Relaxed structures: Li2TiF6

Films of Li2TiF6 with (001) faces were cut to different thicknesses. Each has the bulk's composition, and bare surfaces. The in-plane lattice was held at the bulk's, and all atoms relaxed.

The (001) surface of Li2TiF6 (P42/mnm), 4.5 Å film, relaxed in PBEsol (Quantum ESPRESSO):
9
Lattice="4.6339 0 0 0 4.6339 0 0 0 15.8809" pbc="T T F"
F 3.703 0.931 6.614
F 0.931 3.703 6.614
Li 2.317 2.317 6.666
Ti 0 0 7.94
F 1.333 1.333 7.94
F 3.301 3.301 7.94
Li 2.317 2.317 9.215
F 3.703 0.931 9.267
F 0.931 3.703 9.267

The (001) surface of Li2TiF6 (P42/mnm), 8.9 Å film, relaxed in PBEsol (Quantum ESPRESSO):
18
Lattice="4.6339 0 0 0 4.6339 0 0 0 20.3412" pbc="T T F"
F 3.69 0.944 6.594
F 0.944 3.69 6.594
Li 2.317 2.317 6.737
Ti 0 0 7.88
F 1.326 1.326 7.947
F 3.307 3.307 7.947
F 3.746 0.888 9.289
F 0.888 3.746 9.289
Li 2.317 2.317 9.474
Li 0 0 10.867
F 1.429 1.429 11.052
F 3.205 3.205 11.052
F 3.643 0.991 12.394
F 0.991 3.643 12.394
Ti 2.317 2.317 12.461
Li 0 0 13.605
F 1.373 1.373 13.747
F 3.261 3.261 13.747

The (001) surface of Li2TiF6 (P42/mnm), 13.4 Å film, relaxed in PBEsol (Quantum ESPRESSO):
27
Lattice="4.6339 0 0 0 4.6339 0 0 0 24.8016" pbc="T T F"
F 3.691 0.943 6.601
F 0.943 3.691 6.601
Li 2.317 2.317 6.728
Ti 0 0 7.89
F 1.328 1.328 7.946
F 3.306 3.306 7.946
F 3.745 0.889 9.294
F 0.889 3.745 9.294
Li 2.317 2.317 9.433
Li 0 0 10.93
F 1.42 1.42 11.027
F 3.214 3.214 11.027
F 3.643 0.991 12.401
Ti 2.317 2.317 12.401
F 0.991 3.643 12.401
F 1.42 1.42 13.774
F 3.214 3.214 13.774
Li 0 0 13.872
Li 2.317 2.317 15.368
F 3.745 0.889 15.507
F 0.889 3.745 15.507
Ti 0 0 16.911
F 1.328 1.328 16.855
F 3.306 3.306 16.855
Li 2.317 2.317 18.074
F 3.691 0.943 18.201
F 0.943 3.691 18.201

The (001) surface of Li2TiF6 (P42/mnm), 17.8 Å film, relaxed in PBEsol (Quantum ESPRESSO):
36
Lattice="4.6339 0 0 0 4.6339 0 0 0 29.2619" pbc="T T F"
F 3.69 0.943 6.601
F 0.943 3.69 6.601
Li 2.317 2.317 6.73
Ti 0 0 7.89
F 1.328 1.328 7.947
F 3.306 3.306 7.947
F 3.745 0.889 9.295
F 0.889 3.745 9.295
Li 2.317 2.317 9.44
Li 0 0 10.922
F 1.421 1.421 11.033
F 3.213 3.213 11.033
F 3.644 0.99 12.399
Ti 2.317 2.317 12.409
F 0.99 3.644 12.399
Li 0 0 13.831
F 1.418 1.418 13.777
F 3.216 3.216 13.777
Li 2.317 2.317 15.431
F 3.735 0.899 15.485
F 0.899 3.735 15.485
Ti 0 0 16.853
F 1.327 1.327 16.863
F 3.307 3.307 16.863
F 3.738 0.896 18.229
F 0.896 3.738 18.229
Li 2.317 2.317 18.34
Li 0 0 19.822
F 1.428 1.428 19.967
F 3.206 3.206 19.967
F 3.645 0.989 21.315
F 0.989 3.645 21.315
Ti 2.317 2.317 21.372
Li 0 0 22.532
F 1.373 1.373 22.661
F 3.26 3.26 22.661
